Crystal record: Sn2GeSiO8 (Imm2)

The starting structure is that of SiO2 (P4_2/mnm), with 1/2 of the Si replaced by Sn and 1/4 of the Si replaced by Ge in one ordered arrangement.

Method
We optimised the atoms and lattice with plane-wave PBEsol in our DFT code, keeping the symmetry. We then ran the hybrid HSE06 (VASP) on the result. For comparison we relaxed it with the machine-learned potential MACE-MPA-0 and r2SCAN (our DFT code).

Computing times, on virtual CPUs of a shared Intel Xeon (Granite Rapids) server
Method | k-points | One run
PBEsol (our DFT code) | 6×6×6 | 1.8 min on 1 CPU
r2SCAN (our DFT code) | 6×6×6 | 46 s on 1 CPU
HSE06 (VASP) | 3×3×3 | not given
MACE-MPA-0 | n/a | 1.3 s on 1 CPU
One run is the wall time to compute the 12-atom cell from scratch, at fixed geometry with those k-points, plus any analysis of its bands, orbitals and charges, which differs between methods.

Structure
data_Sn2GeSiO8
_symmetry_space_group_name_H-M 'Imm2'
_symmetry_Int_Tables_number 44
_cell_length_a 6.437
_cell_length_b 6.47
_cell_length_c 5.999
_cell_angle_alpha 90
_cell_angle_beta 90
_cell_angle_gamma 90
loop_
_atom_site_label
_atom_site_fract_x
_atom_site_fract_y
_atom_site_fract_z
O1 0 0.3011 0.0161
O2 0.1881 0 0.779
O3 0 0.3082 0.4824
O4 0.1848 0 0.2199
Si1 0 0 0.0032
Ge1 0 0.5 0.2522
Sn1 0.5 0 0.2499
Sn2 0 0 0.4998

Si has 6 O at 1.76 to 1.95 Å; Sn has 6 O at 2.00 to 2.07 Å; Ge has 6 O at 1.86 to 2.01 Å.

Properties
Property | PBEsol | HSE06 | MACE-MPA-0 | r2SCAN
Band gap (eV) | 1.68 | 3.54 | n/a | 2.56
Formation energy (eV/atom) | −1.914 | n/a | −1.969 | −2.012
Volume per atom (Å³) | 10.41 | n/a | 10.73 | 10.32
Bulk modulus (GPa) | 208 | n/a | 191 | 225
Harmonic-mean electron mass (m_e) | 0.237 | n/a | n/a | 0.267
Harmonic-mean hole mass (m_e) | 1.35 | n/a | n/a | 1.40
Shear modulus (GPa) | 98 | n/a | 94 | 110

In PBEsol the gap is direct; the valence edge is mainly O p; the conduction edge is mainly O s and Sn s.

Stability
At 0 K, PBEsol finds no imaginary vibration at the zone centre.